Relaxed structures: CdSn2ZnO4

Hydrostatic pressure was applied to CdSn2ZnO4. The atoms and the lattice relaxed at each pressure.

CdSn2ZnO4 (P4mm), unstable to distortion according to a learned potential, relaxed in PBE+D3(BJ) (VASP):
{"group": "P4mm", "cell": {"a": 3.991, "c": 16.253}, "sites": [["Cd", "1a", 0, 0, 0.5751], ["Cd", "1b", 0.5, 0.5, 0.4668], ["O", "2c", 0, 0.5, 0.0009], ["O", "2c", 0, 0.5, 0.2623], ["O", "2c", 0, 0.5, 0.5203], ["O", "2c", 0, 0.5, 0.7178], ["Sn", "1a", 0, 0, 0.3324], ["Sn", "1a", 0, 0, 0.786], ["Sn", "1b", 0.5, 0.5, 0.1936], ["Sn", "1b", 0.5, 0.5, 0.9343], ["Zn", "1a", 0, 0, 0.0262], ["Zn", "1b", 0.5, 0.5, 0.6828]]}

CdSn2ZnO4 (P4mm), at 1.5 GPa, relaxed in PBE+D3(BJ) (VASP):
{"group": "P4mm", "cell": {"a": 3.973, "c": 15.689}, "sites": [["Cd", "1a", 0, 0, 0.576], ["Cd", "1b", 0.5, 0.5, 0.4618], ["O", "2c", 0, 0.5, 0.0042], ["O", "2c", 0, 0.5, 0.2606], ["O", "2c", 0, 0.5, 0.5183], ["O", "2c", 0, 0.5, 0.7186], ["Sn", "1a", 0, 0, 0.3332], ["Sn", "1a", 0, 0, 0.7895], ["Sn", "1b", 0.5, 0.5, 0.1894], ["Sn", "1b", 0.5, 0.5, 0.935], ["Zn", "1a", 0, 0, 0.0309], ["Zn", "1b", 0.5, 0.5, 0.6809]]}

CdSn2ZnO4 (P4mm), at 3 GPa, relaxed in PBE+D3(BJ) (VASP):
{"group": "P4mm", "cell": {"a": 3.958, "c": 15.294}, "sites": [["Cd", "1a", 0, 0, 0.5771], ["Cd", "1b", 0.5, 0.5, 0.4583], ["O", "2c", 0, 0.5, 0.006], ["O", "2c", 0, 0.5, 0.2596], ["O", "2c", 0, 0.5, 0.5172], ["O", "2c", 0, 0.5, 0.7192], ["Sn", "1a", 0, 0, 0.3341], ["Sn", "1a", 0, 0, 0.7921], ["Sn", "1b", 0.5, 0.5, 0.1866], ["Sn", "1b", 0.5, 0.5, 0.9349], ["Zn", "1a", 0, 0, 0.0338], ["Zn", "1b", 0.5, 0.5, 0.6793]]}

CdSn2ZnO4 (P4mm), at 6 GPa, relaxed in PBE+D3(BJ) (VASP):
{"group": "P4mm", "cell": {"a": 3.931, "c": 14.739}, "sites": [["Cd", "1a", 0, 0, 0.579], ["Cd", "1b", 0.5, 0.5, 0.4531], ["O", "2c", 0, 0.5, 0.0083], ["O", "2c", 0, 0.5, 0.2583], ["O", "2c", 0, 0.5, 0.5156], ["O", "2c", 0, 0.5, 0.7201], ["Sn", "1a", 0, 0, 0.3356], ["Sn", "1a", 0, 0, 0.796], ["Sn", "1b", 0.5, 0.5, 0.1828], ["Sn", "1b", 0.5, 0.5, 0.9343], ["Zn", "1a", 0, 0, 0.0382], ["Zn", "1b", 0.5, 0.5, 0.6765]]}
